Relaxed structures: HfO2

Shear strain was applied to HfO2 between [001] and [010]. The strain is the decrease of the right angle between them, in hundredths of a radian. Only the atoms relaxed in the strained cells.

HfO2 (Pbca), relaxed in r2SCAN (VASP):
{"group": "Pbca", "cell": {"a": 5.04, "b": 9.969, "c": 5.206}, "sites": [["Hf", "8c", 0.245, 0.6154, 0.5352], ["O", "8c", 0.0023, 0.5229, 0.2385], ["O", "8c", 0.1274, 0.2102, 0.8739]]}

HfO2 (Pbca), relaxed in PBEsol (Quantum ESPRESSO):
{"group": "Pbca", "cell": {"a": 5.043, "b": 9.985, "c": 5.214}, "sites": [["Hf", "8c", 0.2452, 0.6153, 0.5355], ["O", "8c", 0.0022, 0.523, 0.2386], ["O", "8c", 0.1271, 0.2098, 0.8743]]}

HfO2 (Pbca), +1.5% shear strain between [001] and [010], relaxed in r2SCAN (VASP):
{"group": "P2_1/c", "cell": {"a": 5.206, "b": 5.04, "c": 9.969, "beta": 90.86}, "sites": [["Hf", "4e", 0.0352, 0.745, 0.6161], ["Hf", "4e", 0.4649, 0.245, 0.6148], ["O", "4e", 0.1261, 0.1287, 0.21], ["O", "4e", 0.2383, 0.5029, 0.9765], ["O", "4e", 0.2612, 0.0016, 0.9777], ["O", "4e", 0.3738, 0.626, 0.2105]]}

HfO2 (Pbca), +1.5% shear strain between [001] and [010], relaxed in PBEsol (Quantum ESPRESSO):
{"group": "P2_1/c", "cell": {"a": 5.214, "b": 5.043, "c": 9.986, "beta": 90.86}, "sites": [["Hf", "4e", 0.0356, 0.7451, 0.616], ["Hf", "4e", 0.4646, 0.2451, 0.6147], ["O", "4e", 0.1257, 0.1285, 0.2096], ["O", "4e", 0.2383, 0.5029, 0.9764], ["O", "4e", 0.2612, 0.0014, 0.9776], ["O", "4e", 0.3743, 0.6256, 0.2101]]}

HfO2 (Pbca), +3% shear strain between [001] and [010], relaxed in r2SCAN (VASP):
{"group": "P2_1/c", "cell": {"a": 5.207, "b": 5.04, "c": 9.97, "beta": 91.72}, "sites": [["Hf", "4e", 0.0352, 0.7448, 0.6168], ["Hf", "4e", 0.4651, 0.2448, 0.6142], ["O", "4e", 0.126, 0.1297, 0.2098], ["O", "4e", 0.2381, 0.5035, 0.9759], ["O", "4e", 0.261, 0.0008, 0.9784], ["O", "4e", 0.3737, 0.6243, 0.2109]]}

HfO2 (Pbca), +3% shear strain between [001] and [010], relaxed in PBEsol (Quantum ESPRESSO):
{"group": "P2_1/c", "cell": {"a": 5.215, "b": 5.043, "c": 9.986, "beta": 91.72}, "sites": [["Hf", "4e", 0.0355, 0.745, 0.6166], ["Hf", "4e", 0.4649, 0.245, 0.6141], ["O", "4e", 0.1257, 0.1296, 0.2094], ["O", "4e", 0.2381, 0.5036, 0.9759], ["O", "4e", 0.2609, 0.0006, 0.9782], ["O", "4e", 0.3743, 0.6239, 0.2104]]}

HfO2 (Pbca), +4.5% shear strain between [001] and [010], relaxed in r2SCAN (VASP):
{"group": "P2_1/c", "cell": {"a": 5.207, "b": 5.04, "c": 9.971, "beta": 92.58}, "sites": [["Hf", "4e", 0.035, 0.7446, 0.6175], ["Hf", "4e", 0.4655, 0.2445, 0.6136], ["O", "4e", 0.1259, 0.1306, 0.2097], ["O", "4e", 0.2379, 0.5041, 0.9754], ["O", "4e", 0.2608, 0.0001, 0.9791], ["O", "4e", 0.3736, 0.6225, 0.2113]]}

HfO2 (Pbca), +4.5% shear strain between [001] and [010], relaxed in PBEsol (Quantum ESPRESSO):
{"group": "P2_1/c", "cell": {"a": 5.215, "b": 5.043, "c": 9.988, "beta": 92.58}, "sites": [["Hf", "4e", 0.0354, 0.7448, 0.6173], ["Hf", "4e", 0.4653, 0.2447, 0.6135], ["O", "4e", 0.1258, 0.1305, 0.2093], ["O", "4e", 0.2378, 0.5043, 0.9754], ["O", "4e", 0.2607, 0.5002, 0.4789], ["O", "4e", 0.3743, 0.6221, 0.2108]]}
